Trigonal HfZrVTe6 from first principles

This crystal was built from Zr2VSe6 (R-3; itself made from ZrSe2 by substitution) by replacing 50% of the Zr by Hf in an ordered pattern, then replacing Se by Te.

Structure relaxed by rev-vdW-DF2 in the program VASP. Also run on that structure: SCAN+rVV10 (VASP). Relaxed separately: r2SCAN+D3(BJ) (VASP).

Computing times, on virtual CPUs of a shared Intel Xeon server
Method | k-points | One run
rev-vdW-DF2 (VASP) | 6×6×6 | not given
SCAN+rVV10 (VASP) | 6×6×6 | not given
r2SCAN+D3(BJ) (VASP) | 6×6×6 | not given
HSE06+D3(BJ) (VASP) | 3×3×3 | not given
PBEsol+DMFT (w2dynamics) | 6×6×6 | 10 min on 8 CPUs
One run is the wall time to compute the 9-atom cell from scratch, at fixed geometry with those k-points, plus any analysis of its bands, orbitals and charges, which differs between methods. DMFT's k-points and times are for primitive cells, which can have fewer atoms, and one run covers its bands and all the iterations of its loop.

SCAN+rVV10 is the meta-GGA SCAN with nonlocal correlation for dispersion forces. The density of states is a broadened average over interpolated bands, and can be 20% or more from the value at the Fermi level itself. The spins were started parallel, and another order may lie lower.

Property | Method and value
Formation energy (eV/atom) | rev-vdW-DF2 gives −0.650, r2SCAN+D3(BJ) gives −0.807
Spin moment per atom (μB) | rev-vdW-DF2 gives 0.18, SCAN+rVV10 gives 0.19, r2SCAN+D3(BJ) gives 0.19
Volume per atom (Å³) | rev-vdW-DF2 gives 28.25, r2SCAN+D3(BJ) gives 28.83
Density of states at E_F (states/eV per atom) | rev-vdW-DF2 gives 0.51, SCAN+rVV10 gives 0.40, r2SCAN+D3(BJ) gives 0.45

It has no band gap in rev-vdW-DF2, and the states at the Fermi level are mainly V d and Te p. Dynamical mean-field theory (PBEsol+DMFT in w2dynamics; U = 4.9 eV and J = 0.64 eV on V d; a static U of 2 eV on Te p) describes the paramagnet at 600 K. Such results depend on U and J, and some true Mott insulators stay metals. The paramagnet is a metal whose quasiparticles are damped, so its mass enhancement is rough. It has a mass enhancement of 2.7 and unscreened d moments of up to 1.8 μB.

data_HfZrVTe6
_symmetry_space_group_name_H-M 'R3'
_symmetry_Int_Tables_number 146
_cell_length_a 6.656
_cell_length_b 6.656
_cell_length_c 19.879
_cell_angle_alpha 90
_cell_angle_beta 90
_cell_angle_gamma 120
loop_
_atom_site_label
_atom_site_fract_x
_atom_site_fract_y
_atom_site_fract_z
V1 0 0 0.0001
Te1 0.0035 0.323 0.089
Te2 0.3448 0.3319 0.2444
Hf1 0 0 0.3329
Zr1 0 0 0.667